Computed properties of Ce2Ir3PdSi4 (P-4m2)

Ce2Ir3PdSi4 was derived from La2Ir3PdSi4 (P-4m2) by replacing La by Ce.

How was it computed?
Structure relaxed by PBEsol in a DFT program. Relaxed separately: the hybrid HSE06 and the machine-learned potential SevenNet-0.

Computing times, on virtual CPUs of a shared AMD EPYC server
Method | k-points | One run
PBEsol | 7×7×3 | 65 s on 2 CPUs
HSEsol | 7×7×3 | 7.8 min on 16 CPUs
HSE06 | 7×7×3 | 3.9 min on 16 CPUs
SevenNet-0 | n/a | under 1 s on 1 CPU
One run is the wall time to compute the 10-atom cell from scratch, at fixed geometry with those k-points, plus any analysis of its bands, orbitals and charges, which differs between methods.

PBEsol: Without U the 4f levels lie too near the Fermi level. HSE06: An open 4f shell can settle in one of several states, which need not be the lowest. HSE06 tends to make a metal's bands too wide and its moments too large, so a GGA is often nearer to measurement. The density of states is a broadened average over interpolated bands, and can be 20% or more from the value at the Fermi level itself. The spins were started parallel, and another order may lie lower.

Where are the atoms?
The crystal is tetragonal (P-4m2). Its primitive cell in fractional coordinates:
a, b, c = 4.137, 4.137, 9.839 Å; α, β, γ = 90°, 90°, 90°
Si 0.5 0.5 0.5
Si 0 0 0.5
Si 0 0.5 0.8669
Si 0.5 0 0.1331
Pd 0.5 0.5 0
Ce 0 0.5 0.2588
Ce 0.5 0 0.7412
Ir 0 0 0
Ir 0 0.5 0.6258
Ir 0.5 0 0.3742

What is known of its stability?
At 0 K, PBEsol finds no imaginary vibration at the zone centre.

What does the calculation predict?
Formation energy (eV/atom): PBEsol gives −1.003, SevenNet-0 gives −1.029
Spin moment per atom (μB): PBEsol gives 0.07, HSE06 gives 0.19
Volume per atom (Å³): PBEsol gives 16.84, SevenNet-0 gives 17.43
Bulk modulus (GPa): PBEsol gives 176, SevenNet-0 gives 161
Density of states at E_F (states/eV per atom): PBEsol gives 1.05, HSE06 gives 0.46
Shear modulus (GPa): PBEsol gives 58, SevenNet-0 gives 31

It has no band gap in PBEsol. It has none in HSEsol or HSE06 either. r2SCAN in a DFT program has no result, as it didn't converge within the allowed steps.